Trigonal Rb2MoWCl12 from first principles

This crystal was built from RbWCl6 (R-3m) by replacing 50% of the W by Mo in an ordered pattern.

How was it computed?
Structure relaxed by r2SCAN in the program VASP. Also run on that structure: the hybrid HSE06 (VASP). Relaxed separately: PBEsol (VASP).

Computing times, on virtual CPUs of a shared AMD EPYC server
Method | k-points | One run
r2SCAN (VASP) | 4×4×4 | not given
r2SCAN (GPAW) | 4×4×4 | 45 min on 8 CPUs
PBEsol (VASP) | 4×4×4 | not given
HSE06 (VASP) | 3×3×3 | not given
One run is the wall time to compute the 16-atom cell from scratch, at fixed geometry with those k-points, plus any analysis of its bands, orbitals and charges, which differs between methods.

Spin-orbit coupling is left out of the properties listed below, though the crystal holds W. The spins were started parallel, and another order may lie lower. A review of the runs doubts the band gap from r2SCAN (VASP), as the smearing may have much effect on the result.

Where are the atoms?
The crystal is trigonal (R-3m). Its primitive cell in extended XYZ format, in Å:
16
Lattice="0 5.5051 5.7407 4.7675 2.7525 -5.7407 -4.7675 2.7525 -5.7407" pbc="T T T"
Cl 1.662 4.546 -5.821
Cl -3.127 7.311 -2.965
Cl 3.106 3.712 -2.79
Cl -1.64 6.452 0.095
Cl 0 7.424 -5.821
Cl 0 1.894 -2.965
Cl 0 9.091 -2.79
Cl 0 3.611 0.095
Cl -1.662 4.546 -5.821
Cl 3.127 7.311 -2.965
Cl -3.106 3.712 -2.79
Cl 1.64 6.452 0.095
Rb 0 5.505 -11.402
Rb 0 5.505 -2.95
Mo 0 5.505 -7.176
W 0 5.505 1.435

What does the calculation predict?
Property | r2SCAN | HSE06 | PBEsol
Band gap (eV) | 0.06 | 0.65 | 0.00
Formation energy (eV/atom) | −1.376 | n/a | −1.200
Spin moment per atom (μB) | 0.13 | 0.12 | 0.12
Volume per atom (Å³) | 28.25 | n/a | 27.40

The r2SCAN gap is so narrow that the bands may be crossed or inverted. The machine-learned potential SevenNet-0 disagrees on the volume per atom, giving 31.97 Å³.

What is known of its stability?
At 0 K, the machine-learned potential SevenNet-0 finds a vibration that is very soft or unstable. Its r2SCAN energy of mixing from RbWCl6 and RbMoCl6 in the R-3m structure is −21 meV/atom.